Relaxed structures: HfO2

Biaxial strain was applied to HfO2 in the (001) plane. Positive strain is tensile. The atoms and the rest of the lattice relaxed, so that the only stress is the imposed one.

HfO2 (Pca21), -2% biaxial strain in the (001) plane, relaxed in PBEsol (VASP):
{"group": "Pca2_1", "cell": {"a": 5.1, "b": 4.898, "c": 5.09}, "sites": [["Hf", "4a", 0.0342, 0.2696, 0.2429], ["O", "4a", 0.1293, 0.0755, 0.8782], ["O", "4a", 0.2395, 0.5455, 0.4919]]}

HfO2 (Pca21), -1% biaxial strain in the (001) plane, relaxed in PBEsol (VASP):
{"group": "Pca2_1", "cell": {"a": 5.153, "b": 4.948, "c": 5.055}, "sites": [["Hf", "4a", 0.0337, 0.2687, 0.2425], ["O", "4a", 0.1309, 0.0736, 0.8791], ["O", "4a", 0.2373, 0.543, 0.4914]]}

HfO2 (Pca21), +2% biaxial strain in the (001) plane, other dimensions held, relaxed in PBEsol (VASP):
{"group": "Pca2_1", "cell": {"a": 5.309, "b": 5.098, "c": 5.021}, "sites": [["Hf", "4a", 0.033, 0.2654, 0.2383], ["O", "4a", 0.1363, 0.065, 0.8851], ["O", "4a", 0.2247, 0.5328, 0.4896]]}
